Crystal record: W3Ru2Si10 (C2/m)

W3Ru2Si10 was built from W3Mo2Si10 (C2/m; itself made from WSi2 by substitution) by replacing Mo by Ru.

r2SCAN: meta-GGA DFT (VASP), gave the structure
PBEsol: plane-wave DFT (VASP), relaxed for itself
PET-OMat-S: machine-learned potential, relaxed for itself

Computing times, on virtual CPUs of a shared server
Method | k-points | One run
r2SCAN (VASP) | 7×7×7 | not given
r2SCAN (GPAW) | 7×7×7 | 14 min on 8 CPUs
PBEsol (VASP) | 7×7×7 | not given
revTPSS (VASP) | 7×7×7 | not given
PET-OMat-S | n/a | under 1 s on 1 CPU
One run is the wall time to compute the 15-atom cell from scratch, at fixed geometry with those k-points, plus any analysis of its bands, orbitals and charges, which differs between methods.

The density of states is a broadened average over interpolated bands, and can be 20% or more from the value at the Fermi level itself.

The crystal is monoclinic (C2/m). Its primitive cell in POSCAR format:
W3Ru2Si10
1.0
0.5991 0 -4.4343
0 -4.5369 0
-9.9046 2.2685 0.1042
Si Ru W
10 2 3
Direct
0.7672 0.0338 0.0677
0.2328 0.9662 0.9323
0.9571 0.4345 0.8689
0.417 0.3676 0.7352
0.1566 0.8278 0.6556
0.6486 0.7645 0.529
0.3514 0.2355 0.471
0.8434 0.1722 0.3444
0.583 0.6324 0.2648
0.0429 0.5655 0.1311
0.8714 0.3082 0.6164
0.1286 0.6918 0.3836
0.3114 0.101 0.202
0.5 0.5 0
0.6886 0.899 0.798

Property | Method and value
Formation energy (eV/atom) | r2SCAN gives −0.278, PBEsol gives −0.420, PET-OMat-S gives −0.302
Volume per atom (Å³) | r2SCAN gives 13.27, PBEsol gives 13.20, PET-OMat-S gives 13.55
Bulk modulus (GPa) | PET-OMat-S gives 194
Density of states within 0.4 eV of E_F (states/eV per atom) | r2SCAN gives 0.17, PBEsol gives 0.20

It has no band gap in r2SCAN, and the states at the Fermi level are mainly Ru d and W d.

At 0 K, PET-OMat-S finds no imaginary vibration in a supercell of 60 atoms.